Relaxed structures: TaNb2MoGe8

One point defect at a time was put into TaNb2MoGe8: Ge vacancy (site 6 of 8); Ge vacancy (site 8 of 8); Ta interstitial. The perfect cell has 24 atoms. Its lattice was held, and the atoms relaxed.

A neutral Ge vacancy (site 6 of 8) in TaNb2MoGe8 (Pm), 24-atom cell, relaxed in r2SCAN:
23
Lattice="0 6.9577 0 -6.4611 3.4788 -0.0166 0.0227 -3.4788 8.8784" pbc="T T T"
Ge -5.59 5.213 0.329
Ge -5.59 8.702 0.329
Ge -3.726 3.479 1.156
Ge -3.756 6.958 1.196
Nb -1.66 1.73 1.489
Nb -1.66 5.228 1.489
Nb -4.888 1.769 2.932
Nb -4.888 5.189 2.932
Ge -0.507 0 3.205
Ge -0.589 3.479 3.277
Ge -2.436 1.625 4.079
Ge -2.436 5.332 4.079
Ge -4.025 3.479 4.861
Ge -5.863 1.71 5.654
Ge -5.863 5.248 5.654
Ta -1.434 0 5.929
Ta -1.535 3.479 5.96
Mo -4.804 0 7.365
Mo -4.797 3.479 7.367
Ge -2.757 1.695 7.637
Ge -2.757 5.263 7.637
Ge -0.809 0 8.477
Ge -0.821 3.479 8.476

A neutral Ge vacancy (site 6 of 8) in TaNb2MoGe8 (Pm), 24-atom cell, relaxed in PBEsol:
23
Lattice="0 6.8983 0 -6.4337 3.4491 -0.0148 0.0202 -3.4491 8.8373" pbc="T T T"
Ge -5.562 5.166 0.335
Ge -5.562 8.631 0.335
Ge -3.691 3.449 1.154
Ge -3.717 6.898 1.174
Nb -1.645 1.713 1.494
Nb -1.645 5.185 1.494
Nb -4.86 1.735 2.915
Nb -4.86 5.163 2.915
Ge -0.476 0 3.206
Ge -0.566 3.449 3.263
Ge -2.438 1.596 4.06
Ge -2.438 5.302 4.06
Ge -4.018 3.449 4.832
Ge -5.85 1.684 5.615
Ge -5.85 5.214 5.615
Ta -1.44 0 5.912
Ta -1.542 3.449 5.932
Mo -4.79 0 7.323
Mo -4.786 3.449 7.325
Ge -2.765 1.685 7.613
Ge -2.765 5.213 7.613
Ge -0.811 0 8.44
Ge -0.826 3.449 8.434

A neutral Ge vacancy (site 8 of 8) in TaNb2MoGe8 (Pm), 24-atom cell, relaxed in r2SCAN:
23
Lattice="0 6.9577 0 -6.4611 3.4788 -0.0166 0.0227 -3.4788 8.8784" pbc="T T T"
Ge -5.652 5.32 0.272
Ge -5.652 8.595 0.272
Ge -3.786 3.479 1.111
Ge -3.715 6.958 1.124
Nb -1.649 1.732 1.494
Nb -1.649 5.226 1.494
Nb -4.871 1.718 2.904
Nb -4.871 5.24 2.904
Ge -0.507 3.479 3.197
Ge -0.502 0 3.285
Ge -2.362 1.724 4.063
Ge -2.362 5.234 4.063
Ge -4.06 3.479 4.814
Ge -4.064 6.958 4.84
Ge -5.915 1.777 5.699
Ge -5.915 5.18 5.699
Ta -1.588 0 6.021
Ta -1.562 3.479 5.952
Mo -4.765 0 7.347
Mo -4.714 3.479 7.349
Ge -2.759 1.766 7.747
Ge -2.759 5.192 7.747
Ge -0.766 3.479 8.469

A neutral Ge vacancy (site 8 of 8) in TaNb2MoGe8 (Pm), 24-atom cell, relaxed in PBEsol:
23
Lattice="0 6.8983 0 -6.4337 3.4491 -0.0148 0.0202 -3.4491 8.8373" pbc="T T T"
Ge -5.638 5.296 0.272
Ge -5.638 8.501 0.272
Ge -3.77 3.449 1.099
Ge -3.67 6.898 1.12
Nb -1.635 1.74 1.49
Nb -1.635 5.158 1.49
Nb -4.846 1.701 2.882
Nb -4.846 5.197 2.882
Ge -0.484 3.449 3.219
Ge -0.477 0 3.261
Ge -2.348 1.702 4.038
Ge -2.348 5.196 4.038
Ge -4.047 3.449 4.789
Ge -4.053 6.898 4.823
Ge -5.91 1.76 5.66
Ge -5.91 5.139 5.66
Ta -1.567 3.449 5.935
Ta -1.583 0 6.016
Mo -4.758 0 7.309
Mo -4.692 3.449 7.302
Ge -2.76 1.74 7.72
Ge -2.76 5.158 7.72
Ge -0.77 3.449 8.438

A neutral Ta interstitial in TaNb2MoGe8 (Pm), 24-atom cell, relaxed in r2SCAN:
25
Lattice="0 6.9577 0 -6.4611 3.4788 -0.0166 0.0227 -3.4788 8.8784" pbc="T T T"
Ge -5.499 5.493 0.149
Ge -5.499 8.422 0.149
Ge -3.461 3.479 1.04
Ge -3.585 6.958 1.248
Ta -5.974 3.479 1.417
Nb -1.6 1.754 1.547
Nb -1.6 5.204 1.547
Nb -4.806 1.667 2.931
Nb -4.806 5.291 2.931
Ge -0.45 3.479 3.362
Ge -0.514 0 3.677
Ge -2.39 1.761 4.1
Ge -2.39 5.196 4.1
Ge -4.07 3.479 4.776
Ge -4.081 6.958 4.885
Ge -5.981 1.706 5.627
Ge -5.981 5.252 5.627
Ta -1.611 3.479 5.942
Ta -1.613 0 5.995
Mo -4.764 3.479 7.224
Mo -4.83 0 7.397
Ge -2.807 1.727 7.688
Ge -2.807 5.23 7.688
Ge -1.001 3.479 8.342
Ge -0.914 0 8.475

A neutral Ta interstitial in TaNb2MoGe8 (Pm), 24-atom cell, relaxed in PBEsol:
25
Lattice="0 6.8983 0 -6.4337 3.4491 -0.0148 0.0202 -3.4491 8.8373" pbc="T T T"
Ge -5.463 5.46 0.156
Ge -5.463 8.337 0.156
Ge -3.436 3.449 1.058
Ge -3.535 6.898 1.263
Ta -5.942 3.449 1.408
Nb -1.579 1.737 1.545
Nb -1.579 5.161 1.545
Nb -4.782 1.65 2.909
Nb -4.782 5.249 2.909
Ge -0.438 3.449 3.349
Ge -0.493 0 3.67
Ge -2.379 1.744 4.07
Ge -2.379 5.154 4.07
Ge -4.064 3.449 4.746
Ge -4.075 6.898 4.864
Ge -5.977 1.689 5.609
Ge -5.977 5.21 5.609
Ta -1.619 3.449 5.916
Ta -1.615 0 5.969
Mo -4.758 3.449 7.172
Mo -4.819 0 7.363
Ge -2.817 1.717 7.646
Ge -2.817 5.181 7.646
Ge -0.993 3.449 8.301
Ge -0.929 0 8.433
